Hexagonal LaNiGa from first principles

The starting structure is a calculated one from the Alexandria database (agm002168114).

We optimised the atoms and lattice with plane-wave r2SCAN in our DFT code, keeping the symmetry. We then ran the hybrid HSE06 (our DFT code) on the result. For comparison we relaxed it with PBEsol (our DFT code) and the machine-learned potential PET-OMat-S.

Computing times, on virtual CPUs of a shared AMD EPYC server
Method | k-points | One run
r2SCAN (our DFT code) | 10×10×5 | 40 s on 1 CPU
r2SCAN (VASP) | 10×10×5 | not given
PBEsol (our DFT code) | 10×10×5 | 28 s on 1 CPU
MS0 (VASP) | 10×10×5 | not given
r2SCAN (our DFT code, second run) | 10×10×5 | 25 s on 1 CPU
HSE06 (our DFT code) | 10×10×5 | 75 s on 8 CPUs
HSEsol (our DFT code) | 10×10×5 | 75 s on 8 CPUs
PET-OMat-S | n/a | under 1 s on 1 CPU
One run is the wall time to compute the 6-atom cell from scratch, at fixed geometry with those k-points, plus any analysis of its bands, orbitals and charges, which differs between methods.

The properties listed below are for a state with no moment on Ni. HSE06 tends to make a metal's bands too wide and its moments too large, so a GGA is often nearer to measurement. The density of states is a broadened average over interpolated bands, and can be 20% or more from the value at the Fermi level itself.

The crystal is hexagonal (P63/mmc). Its primitive cell in fractional coordinates:
a, b, c = 4.267, 4.267, 8.108 Å; α, β, γ = 90°, 90°, 120°
Ni 0.3333 0.6667 0.25
Ni 0.6667 0.3333 0.75
Ga 0.3333 0.6667 0.75
Ga 0.6667 0.3333 0.25
La 0 0 0
La 0 0 0.5

Formation energy (eV/atom): r2SCAN gives −0.528, PBEsol gives −0.510, PET-OMat-S gives −0.535
Volume per atom (Å³): r2SCAN gives 21.31, PBEsol gives 20.42, PET-OMat-S gives 21.19
Bulk modulus (GPa): PET-OMat-S gives 71
Density of states at E_F (states/eV per atom): r2SCAN gives 0.90, HSE06 gives 0.75, PBEsol gives 0.90
Highest phonon at Γ (cm⁻¹): PBEsol gives 205, PET-OMat-S gives 184

It has no band gap in r2SCAN, and the states at the Fermi level are mainly Ga p, La d and Ni d. It has none in HSE06 or HSEsol either.

At 0 K, PBEsol finds almost no stiffness against one strain.